Relaxed structures: Ti4TaV3C4

One point defect at a time was put into Ti4TaV3C4: C vacancy (next to 3 Ti and 3 V); V vacancy. The perfect cell has 24 atoms. Its lattice was held, and the atoms relaxed.

Ti4TaV3C4 (R3m), relaxed in PBEsol:
{"group": "R3m", "cell": {"a": 5.923, "c": 14.362}, "sites": [["C", "3a", 0, 0, 0.1284], ["C", "9b", 0.1679, 0.3359, 0.955], ["Ta", "3a", 0, 0, 0.382], ["Ti", "3a", 0, 0, 0.8732], ["Ti", "9b", 0.1702, 0.3405, 0.7065], ["V", "9b", 0.0177, 0.5089, 0.8774]]}

A neutral C vacancy (next to 3 Ti and 3 V) in Ti4TaV3C4 (R3m), 24-atom cell, relaxed in r2SCAN:
{"group": "R3m", "cell": {"a": 5.97, "c": 28.889}, "sites": [["C", "3a", 0, 0, 0.5643], ["C", "9b", 0.0032, 0.5016, 0.3116], ["C", "9b", 0.0033, 0.5016, 0.809], ["Ta", "3a", 0, 0, 0.1883], ["Ta", "3a", 0, 0, 0.6913], ["Ti", "3a", 0, 0, 0.4354], ["Ti", "3a", 0, 0, 0.9382], ["Ti", "9b", 0.0063, 0.5031, 0.6882], ["Ti", "9b", 0.0102, 0.5051, 0.1853], ["V", "9b", 0.0007, 0.5004, 0.4391], ["V", "9b", 0.1759, 0.3518, 0.2729]]}

A neutral C vacancy (next to 3 Ti and 3 V) in Ti4TaV3C4 (R3m), 24-atom cell, relaxed in PBEsol:
{"group": "R3m", "cell": {"a": 5.923, "c": 28.724}, "sites": [["C", "3a", 0, 0, 0.5642], ["C", "9b", 0.0028, 0.5014, 0.3117], ["C", "9b", 0.0029, 0.5014, 0.8091], ["Ta", "3a", 0, 0, 0.1884], ["Ta", "3a", 0, 0, 0.6914], ["Ti", "3a", 0, 0, 0.4354], ["Ti", "3a", 0, 0, 0.9383], ["Ti", "9b", 0.0063, 0.5031, 0.6882], ["Ti", "9b", 0.0104, 0.5052, 0.1854], ["V", "9b", 0.0002, 0.5001, 0.4389], ["V", "9b", 0.1753, 0.3506, 0.2728]]}

A neutral V vacancy in Ti4TaV3C4 (R3m), 24-atom cell, relaxed in r2SCAN:
23
Lattice="-2.9848 5.1697 0 2.9848 5.1697 0 -2.9848 1.7232 -9.6298" pbc="T T T"
Ti -4.506 7.681 -9.108
Ti -1.464 7.681 -9.108
Ta -2.985 5.161 -8.989
Ti -2.985 10.34 -8.982
C 0 6.912 -7.784
V -2.985 3.379 -6.604
V -4.553 6.098 -6.582
V -1.417 6.098 -6.582
Ti -2.985 8.648 -6.621
C -1.516 2.612 -5.465
C -1.468 7.781 -5.465
C 0 5.209 -5.433
Ti -2.985 6.918 -4.278
Ti -1.425 4.299 -4.195
Ta 0 6.935 -4.16
Ti -1.56 9.469 -4.195
C 0 3.443 -2.977
V -1.355 2.694 -1.771
Ti -2.985 5.082 -1.779
V -1.629 7.863 -1.771
C 0 1.698 -0.694
C -1.506 4.251 -0.621
C 1.506 4.251 -0.621

A neutral V vacancy in Ti4TaV3C4 (R3m), 24-atom cell, relaxed in PBEsol:
23
Lattice="-2.9613 5.1292 0 2.9613 5.1292 0 -2.9613 1.7097 -9.5747" pbc="T T T"
Ti -4.469 7.628 -9.055
Ti -1.454 7.628 -9.055
Ta -2.961 5.12 -8.933
Ti -2.961 10.265 -8.94
C 0 6.857 -7.745
V -2.961 3.354 -6.562
Ti -2.961 8.574 -6.584
V -4.514 6.044 -6.546
V -1.409 6.044 -6.546
C -1.503 2.586 -5.429
C 0 5.159 -5.405
C -1.459 7.716 -5.429
Ti -1.419 4.263 -4.17
Ti -2.961 6.865 -4.25
Ti -1.543 9.393 -4.17
Ta 0 6.869 -4.128
C 0 3.426 -2.95
V -1.354 2.662 -1.76
Ti -2.961 5.055 -1.778
V -1.607 7.792 -1.76
C 0 1.689 -0.681
C -1.483 4.23 -0.63
C 1.483 4.23 -0.63
